Relaxed structures: SnSi3O8

In SnSi3O8, every Sn atom was replaced by Ti, Ge or Zr. Each began in the structure of SnSi3O8, and the atoms and the lattice relaxed within its symmetry.

SnSi3O8 (P2/m), relaxed in PBE (our DFT code):
{"group": "P2/m", "cell": {"a": 4.352, "b": 2.83, "c": 8.853, "beta": 90.35}, "sites": [["O", "2m", 0.3037, 0, 0.8587], ["O", "2m", 0.3169, 0, 0.3214], ["O", "2n", 0.1912, 0.5, 0.0915], ["O", "2n", 0.2282, 0.5, 0.6143], ["Si", "1a", 0, 0, 0], ["Si", "2n", 0.4981, 0.5, 0.2317], ["Sn", "1c", 0, 0, 0.5]]}

SnSi3O8 (P2/m), relaxed in PW91 (VASP):
{"group": "P2/m", "cell": {"a": 4.348, "b": 2.834, "c": 8.846, "beta": 90.34}, "sites": [["O", "2m", 0.3036, 0, 0.8588], ["O", "2m", 0.3167, 0, 0.3213], ["O", "2n", 0.1914, 0.5, 0.0916], ["O", "2n", 0.2286, 0.5, 0.6146], ["Si", "1a", 0, 0, 0], ["Si", "2n", 0.498, 0.5, 0.2316], ["Sn", "1c", 0, 0, 0.5]]}

SnSi3O8 (P2/m), relaxed in PBEsol (SIESTA):
{"group": "P2/m", "cell": {"a": 4.303, "b": 2.84, "c": 8.82, "beta": 90.3}, "sites": [["O", "2m", 0.301, 0, 0.858], ["O", "2m", 0.3115, 0, 0.3187], ["O", "2n", 0.1938, 0.5, 0.0901], ["O", "2n", 0.235, 0.5, 0.6131], ["Si", "1a", 0, 0, 0], ["Si", "2n", 0.4973, 0.5, 0.2307], ["Sn", "1c", 0, 0, 0.5]]}

TiSi3O8 (P2/m), relaxed in PBE (our DFT code):
{"group": "P2/m", "cell": {"a": 4.337, "b": 2.746, "c": 8.747, "beta": 90.1}, "sites": [["O", "2m", 0.307, 0, 0.8554], ["O", "2m", 0.3135, 0, 0.3302], ["O", "2n", 0.1892, 0.5, 0.0938], ["O", "2n", 0.2154, 0.5, 0.6077], ["Si", "1a", 0, 0, 0], ["Si", "2n", 0.497, 0.5, 0.2375], ["Ti", "1c", 0, 0, 0.5]]}

TiSi3O8 (P2/m), relaxed in PW91 (VASP):
{"group": "P2/m", "cell": {"a": 4.332, "b": 2.75, "c": 8.739, "beta": 90.09}, "sites": [["O", "2m", 0.3068, 0, 0.8556], ["O", "2m", 0.3132, 0, 0.3302], ["O", "2n", 0.1894, 0.5, 0.0938], ["O", "2n", 0.2159, 0.5, 0.6079], ["Si", "1a", 0, 0, 0], ["Si", "2n", 0.4968, 0.5, 0.2375], ["Ti", "1c", 0, 0, 0.5]]}

GeSi3O8 (P2/m), relaxed in PBE (our DFT code):
{"group": "P2/m", "cell": {"a": 4.293, "b": 2.744, "c": 8.612, "beta": 90.28}, "sites": [["Ge", "1c", 0, 0, 0.5], ["O", "2m", 0.3051, 0, 0.8514], ["O", "2m", 0.3156, 0, 0.3366], ["O", "2n", 0.1922, 0.5, 0.0946], ["O", "2n", 0.2047, 0.5, 0.6031], ["Si", "1a", 0, 0, 0], ["Si", "2n", 0.4997, 0.5, 0.2426]]}

GeSi3O8 (P2/m), relaxed in PW91 (VASP):
{"group": "P2/m", "cell": {"a": 4.287, "b": 2.748, "c": 8.599, "beta": 90.29}, "sites": [["Ge", "1c", 0, 0, 0.5], ["O", "2m", 0.3049, 0, 0.8515], ["O", "2m", 0.3153, 0, 0.3368], ["O", "2n", 0.1924, 0.5, 0.0947], ["O", "2n", 0.2049, 0.5, 0.6032], ["Si", "1a", 0, 0, 0], ["Si", "2n", 0.4997, 0.5, 0.2426]]}

ZrSi3O8 (P2/m), relaxed in PW91 (VASP):
{"group": "P2/m", "cell": {"a": 4.376, "b": 2.834, "c": 8.928, "beta": 90.19}, "sites": [["O", "2m", 0.3057, 0, 0.862], ["O", "2m", 0.3147, 0, 0.3187], ["O", "2n", 0.1885, 0.5, 0.0917], ["O", "2n", 0.2311, 0.5, 0.6186], ["Si", "1a", 0, 0, 0], ["Si", "2n", 0.4966, 0.5, 0.2284], ["Zr", "1c", 0, 0, 0.5]]}

ZrSi3O8 (P2/m), relaxed in r2SCAN (our DFT code):
{"group": "P2/m", "cell": {"a": 4.332, "b": 2.809, "c": 8.853, "beta": 90.2}, "sites": [["O", "2m", 0.3052, 0, 0.8624], ["O", "2m", 0.3143, 0, 0.3182], ["O", "2n", 0.1891, 0.5, 0.0917], ["O", "2n", 0.2322, 0.5, 0.6196], ["Si", "1a", 0, 0, 0], ["Si", "2n", 0.4965, 0.5, 0.228], ["Zr", "1c", 0, 0, 0.5]]}

GeSi3O8 (P2/m), held on the lattice of SnSi3O8, relaxed in PBE (our DFT code):
{"group": "P2/m", "cell": {"a": 4.352, "b": 2.83, "c": 8.853, "beta": 90.35}, "sites": [["Ge", "1c", 0, 0, 0.5], ["O", "2m", 0.3036, 0, 0.8502], ["O", "2m", 0.3186, 0, 0.3338], ["O", "2n", 0.1928, 0.5, 0.0926], ["O", "2n", 0.2024, 0.5, 0.6012], ["Si", "1a", 0, 0, 0], ["Si", "2n", 0.4999, 0.5, 0.2417]]}

GeSi3O8 (P2/m), held on the lattice of SnSi3O8, relaxed in PW91 (VASP):
{"group": "P2/m", "cell": {"a": 4.348, "b": 2.834, "c": 8.846, "beta": 90.34}, "sites": [["Ge", "1c", 0, 0, 0.5], ["O", "2m", 0.3035, 0, 0.8503], ["O", "2m", 0.3183, 0, 0.3339], ["O", "2n", 0.1931, 0.5, 0.0927], ["O", "2n", 0.2027, 0.5, 0.6014], ["Si", "1a", 0, 0, 0], ["Si", "2n", 0.4999, 0.5, 0.2418]]}

GeSi3O8 (P2/m), held on the lattice of SnSi3O8, relaxed in PBEsol (SIESTA):
{"group": "P2/m", "cell": {"a": 4.303, "b": 2.84, "c": 8.82, "beta": 90.31}, "sites": [["Ge", "1c", 0, 0, 0.5], ["O", "2m", 0.3016, 0, 0.8501], ["O", "2m", 0.3154, 0, 0.3332], ["O", "2n", 0.195, 0.5, 0.0923], ["O", "2n", 0.2061, 0.5, 0.6014], ["Si", "1a", 0, 0, 0], ["Si", "2n", 0.4996, 0.5, 0.2415]]}
